Relaxed structures: MgLaNi4

One point defect at a time was put into MgLaNi4: Mg vacancy; Mg-on-Ni antisite; La vacancy. The perfect cell has 24 atoms. Its lattice was held, and the atoms relaxed.

A neutral Mg vacancy in MgLaNi4 (F-43m), 24-atom cell, relaxed in r2SCAN (VASP):
{"group": "P-43m", "cell": {"a": 7.073}, "sites": [["La", "4e", 0.221, 0.221, 0.779], ["Mg", "3c", 0, 0.5, 0.5], ["Ni", "4e", 0.3779, 0.3779, 0.3779], ["Ni", "12i", 0.1372, 0.1372, 0.3883]]}

A neutral Mg vacancy in MgLaNi4 (F-43m), 24-atom cell, relaxed in PBEsol (Quantum ESPRESSO):
{"group": "P-43m", "cell": {"a": 7.028}, "sites": [["La", "4e", 0.2225, 0.2225, 0.7775], ["Mg", "3c", 0, 0.5, 0.5], ["Ni", "4e", 0.3776, 0.3776, 0.3776], ["Ni", "12i", 0.1357, 0.1357, 0.3868]]}

A neutral Mg-on-Ni antisite in MgLaNi4 (F-43m), 24-atom cell, relaxed in r2SCAN (VASP):
{"group": "R3m", "cell": {"a": 10.003, "c": 12.251}, "sites": [["La", "3a", 0, 0, 0.9984], ["La", "9b", 0.1714, 0.3428, 0.332], ["Mg", "3a", 0, 0, 0.377], ["Mg", "3a", 0, 0, 0.7547], ["Mg", "9b", 0.0086, 0.5043, 0.7495], ["Ni", "9b", 0.0836, 0.1673, 0.5455], ["Ni", "9b", 0.1671, 0.3341, 0.7102], ["Ni", "9b", 0.1717, 0.0858, 0.2043], ["Ni", "18c", 0.0025, 0.2511, 0.8743]]}

A neutral Mg-on-Ni antisite in MgLaNi4 (F-43m), 24-atom cell, relaxed in PBEsol (Quantum ESPRESSO):
{"group": "R3m", "cell": {"a": 9.939, "c": 12.173}, "sites": [["La", "3a", 0, 0, 0.9981], ["La", "9b", 0.1713, 0.3425, 0.3321], ["Mg", "3a", 0, 0, 0.377], ["Mg", "3a", 0, 0, 0.7542], ["Mg", "9b", 0.0086, 0.5043, 0.7495], ["Ni", "9b", 0.0837, 0.1674, 0.5459], ["Ni", "9b", 0.1671, 0.3342, 0.7099], ["Ni", "9b", 0.1709, 0.0854, 0.2042], ["Ni", "18c", 0.0023, 0.2512, 0.8743]]}

A neutral La vacancy in MgLaNi4 (F-43m), 24-atom cell, relaxed in r2SCAN (VASP):
{"group": "P-43m", "cell": {"a": 7.073}, "sites": [["La", "3c", 0, 0.5, 0.5], ["Mg", "4e", 0.1827, 0.1827, 0.1827], ["Ni", "4e", 0.377, 0.377, 0.623], ["Ni", "12i", 0.1264, 0.1264, 0.6211]]}

A neutral La vacancy in MgLaNi4 (F-43m), 24-atom cell, relaxed in PBEsol (Quantum ESPRESSO):
{"group": "P-43m", "cell": {"a": 7.028}, "sites": [["La", "3c", 0, 0.5, 0.5], ["Mg", "4e", 0.1899, 0.1899, 0.1899], ["Ni", "4e", 0.3769, 0.3769, 0.6231], ["Ni", "12i", 0.1268, 0.1268, 0.6205]]}
